Relaxed structures: NbMoIr2Co4

In NbMoIr2Co4, every Ir atom was replaced by Ni or Ru. Each began in the structure of NbMoIr2Co4, and the atoms and the lattice relaxed within its symmetry.

NbMoNi2Co4 (Cmmm), held on the lattice of NbMoIr2Co4, spin-polarized, relaxed in PBEsol (GPAW):
{"group": "Cmmm", "cell": {"a": 7.286, "b": 7.406, "c": 3.699}, "sites": [["Co", "4e", 0.25, 0.25, 0], ["Co", "4h", 0.2419, 0, 0.5], ["Mo", "2a", 0, 0, 0], ["Nb", "2b", 0, 0.5, 0], ["Ni", "4j", 0, 0.2472, 0.5]]}
